Relaxed structures: InGaN2

One point defect at a time was put into InGaN2: In vacancy; N vacancy (next to 3 Ga and 1 In); In interstitial. The perfect cell has 28 atoms. Its lattice was held, and the atoms relaxed.

A neutral In vacancy in InGaN2 (R3m), 28-atom cell, spin-polarized, relaxed in PBE:
{"group": "R3", "cell": {"a": 8.974, "c": 16.73}, "sites": [["Ga", "3a", 0, 0, 0.4299], ["Ga", "9b", 0.0493, 0.2407, 0.0965], ["Ga", "9b", 0.1458, 0.7129, 0.4281], ["In", "9b", 0.0524, 0.2445, 0.5951], ["In", "9b", 0.1447, 0.7229, 0.9294], ["N", "3a", 0, 0, 0.073], ["N", "3a", 0, 0, 0.5467], ["N", "9b", 0.0473, 0.2391, 0.7255], ["N", "9b", 0.0538, 0.2397, 0.2132], ["N", "9b", 0.1408, 0.7132, 0.5425], ["N", "9b", 0.1431, 0.7143, 0.0601]]}

A neutral N vacancy (next to 3 Ga and 1 In) in InGaN2 (R3m), 28-atom cell, relaxed in PBE:
{"group": "R3", "cell": {"a": 8.974, "c": 16.73}, "sites": [["Ga", "3a", 0, 0, 0.4289], ["Ga", "9b", 0.0541, 0.2644, 0.0947], ["Ga", "9b", 0.1428, 0.7091, 0.4319], ["In", "3a", 0, 0, 0.9482], ["In", "9b", 0.0489, 0.2391, 0.5947], ["In", "9b", 0.1419, 0.7145, 0.9267], ["N", "3a", 0, 0, 0.5448], ["N", "9b", 0.042, 0.2323, 0.7258], ["N", "9b", 0.0479, 0.2373, 0.2088], ["N", "9b", 0.1412, 0.7082, 0.0588], ["N", "9b", 0.1491, 0.713, 0.548]]}

A neutral In interstitial in InGaN2 (R3m), 28-atom cell, relaxed in PBE:
29
Lattice="5.0879 0.9792 5.5765 -3.3919 3.9167 5.5765 -1.696 -4.8958 5.5765" pbc="T T T"
N 0.117 0.225 1.805
N -1.973 -0.641 4.846
N 2.044 -0.669 4.924
N 0.079 1.903 4.918
In -0.001 -1.541 5.105
Ga 1.821 1.142 5.517
Ga -1.747 1.156 5.516
Ga 0.017 -3.74 6.656
N -0.006 -1.969 7.436
N -1.603 1.038 7.421
N 1.739 1.151 7.441
In 0.088 0.075 8.242
In 3.439 0.167 8.264
In 1.644 3.091 8.286
In -1.875 -2.704 8.388
In 1.848 -2.709 8.42
In -3.347 0.259 8.414
In -1.691 2.898 8.407
N -0.028 0.059 10.439
N 1.758 -2.731 10.547
N -3.379 -0.535 10.472
N 1.634 2.953 10.453
Ga -1.504 -1.113 10.989
Ga 1.513 4.794 10.995
Ga 1.678 -0.773 11.124
Ga 0.023 1.99 11.091
N -1.789 -0.775 12.975
N 0.051 2.117 13.006
N 1.6 -0.737 13.06
